Relaxed structures: Ga2O3

In Ga2O3, a fraction x of the Ga atoms was replaced by Ti. Every composition used one cell of 10 atoms with 4 of these sites, and the atoms and the lattice relaxed.

TiGa3O6 (R3), spin-polarized, relaxed in PBEsol (Quantum ESPRESSO):
{"group": "R3", "cell": {"a": 5.055, "c": 13.571}, "sites": [["Ga", "3a", 0, 0, 0.1433], ["Ga", "3a", 0, 0, 0.355], ["Ga", "3a", 0, 0, 0.6439], ["O", "9b", 0, 0.6956, 0.7501], ["O", "9b", 0.003, 0.3037, 0.251], ["Ti", "3a", 0, 0, 0.8544]]}
